Crystal record: Ru3RhN (Pm-3m)

Ru3RhN was built from Fe3RhN (Pm-3m) by replacing Fe by Ru.

The geometry is from LDA (VASP, 520 eV cutoff) under symmetry constraints. Values from the machine-learned potential PET-OMat-S and r2SCAN (VASP) follow a separate relaxation.

Computing times, on virtual CPUs of a shared server
Method | k-points | One run
LDA (VASP) | 10×10×10 | 47 s on 1 CPU
r2SCAN (VASP) | 10×10×10 | 2.2 min on 1 CPU
HSEsol (VASP) | 6×6×6 | 31 min on 16 CPUs
PET-OMat-S | n/a | under 1 s on 1 CPU
One run is the wall time to compute the 5-atom cell from scratch, at fixed geometry with those k-points, plus any analysis of its bands, orbitals and charges, which differs between methods.

A machine-learned potential finds that this structure, once disturbed, distorts and gains at least 23 meV per atom. The density of states is a broadened average over interpolated bands, and can be 20% or more from the value at the Fermi level itself.

The crystal is cubic (Pm-3m). Its primitive cell in extended XYZ format, in Å:
5
Lattice="-2.7763 1.6029 2.2669 0 -3.2058 2.2669 2.7763 1.6029 2.2669" pbc="T T T"
N 0 0 3.4
Ru 1.388 -0.801 2.267
Ru -1.388 -0.801 2.267
Ru 0 1.603 2.267
Rh 0 0 0

Property | Method and value
Formation energy (eV/atom) | LDA gives 0.157, PET-OMat-S gives 0.249, r2SCAN gives 0.280
Volume per atom (Å³) | LDA gives 12.11, PET-OMat-S gives 12.70, r2SCAN gives 12.54
Bulk modulus (GPa) | LDA gives 338, PET-OMat-S gives 275
Density of states at E_F (states/eV per atom) | LDA gives 0.96, r2SCAN gives 1.00
Shear modulus (GPa) | LDA gives 165, PET-OMat-S gives 146
Debye temperature from elasticity (K) | LDA gives 548, PET-OMat-S gives 518
Highest phonon at Γ (cm⁻¹) | LDA gives 436, PET-OMat-S gives 357

It has no band gap in LDA, and the states at the Fermi level are mainly Ru d and Rh d.

At 0 K, LDA finds it unstable, with imaginary vibration at the zone centre (down to 174i cm⁻¹). In LDA it is unstable against its elements.